Relaxed structures: Mo4S5Se3

In Mo4S5Se3, one Mo atom in 12 (site 3 of 4) was replaced by Fe, In or Ta. All runs used one cell of 36 atoms, in which the atoms and the lattice relaxed.

Fe substituting for Mo (site 3 of 4) in Mo4S5Se3 (P3m1), 1 in 12, spin-polarized, relaxed in PBE+D3(BJ) (VASP):
{"group": "P31m", "cell": {"a": 5.534, "c": 24.482}, "sites": [["Fe", "1a", 0, 0, 0.6263], ["Mo", "1a", 0, 0, 0.1223], ["Mo", "2b", "1/3", "2/3", 0.1223], ["Mo", "2b", "1/3", "2/3", 0.6263], ["Mo", "3c", 0, 0.6662, 0.3759], ["Mo", "3c", 0, 0.6664, 0.878], ["S", "1a", 0, 0, 0.9407], ["S", "2b", "1/3", "2/3", 0.9407], ["S", "3c", 0, 0.6667, 0.059], ["S", "3c", 0, 0.6667, 0.1856], ["S", "3c", 0, 0.6817, 0.6872], ["S", "3c", 0, 0.6818, 0.5655], ["Se", "1a", 0, 0, 0.3063], ["Se", "1a", 0, 0, 0.4452], ["Se", "1a", 0, 0, 0.8081], ["Se", "2b", "1/3", "2/3", 0.3062], ["Se", "2b", "1/3", "2/3", 0.4458], ["Se", "2b", "1/3", "2/3", 0.8076]]}

In substituting for Mo (site 3 of 4) in Mo4S5Se3 (P3m1), 1 in 12, spin-polarized, relaxed in PBE+D3(BJ) (VASP):
{"group": "P31m", "cell": {"a": 5.612, "c": 24.409}, "sites": [["In", "1a", 0, 0, 0.6265], ["Mo", "1a", 0, 0, 0.1223], ["Mo", "2b", "1/3", "2/3", 0.1223], ["Mo", "2b", "1/3", "2/3", 0.6258], ["Mo", "3c", 0, 0.6668, 0.8795], ["Mo", "3c", 0, 0.6669, 0.3747], ["S", "1a", 0, 0, 0.9416], ["S", "2b", "1/3", "2/3", 0.9417], ["S", "3c", 0, 0.632, 0.6917], ["S", "3c", 0, 0.633, 0.5604], ["S", "3c", 0, 0.6667, 0.0594], ["S", "3c", 0, 0.6667, 0.1852], ["Se", "1a", 0, 0, 0.3055], ["Se", "1a", 0, 0, 0.4442], ["Se", "1a", 0, 0, 0.8094], ["Se", "2b", "1/3", "2/3", 0.3055], ["Se", "2b", "1/3", "2/3", 0.4436], ["Se", "2b", "1/3", "2/3", 0.8099]]}

Ta substituting for Mo (site 3 of 4) in Mo4S5Se3 (P3m1), 1 in 12, relaxed in PBE+D3(BJ) (VASP):
{"group": "P31m", "cell": {"a": 5.562, "c": 24.423}, "sites": [["Mo", "1a", 0, 0, 0.1221], ["Mo", "2b", "1/3", "2/3", 0.1221], ["Mo", "2b", "1/3", "2/3", 0.6264], ["Mo", "3c", 0, 0.6667, 0.375], ["Mo", "3c", 0, 0.6667, 0.879], ["S", "1a", 0, 0, 0.9415], ["S", "2b", "1/3", "2/3", 0.9414], ["S", "3c", 0, 0.6612, 0.6901], ["S", "3c", 0, 0.6612, 0.5629], ["S", "3c", 0, 0.6667, 0.0589], ["S", "3c", 0, 0.6667, 0.1853], ["Se", "1a", 0, 0, 0.3054], ["Se", "1a", 0, 0, 0.4446], ["Se", "1a", 0, 0, 0.8088], ["Se", "2b", "1/3", "2/3", 0.3055], ["Se", "2b", "1/3", "2/3", 0.4446], ["Se", "2b", "1/3", "2/3", 0.8088], ["Ta", "1a", 0, 0, 0.6265]]}
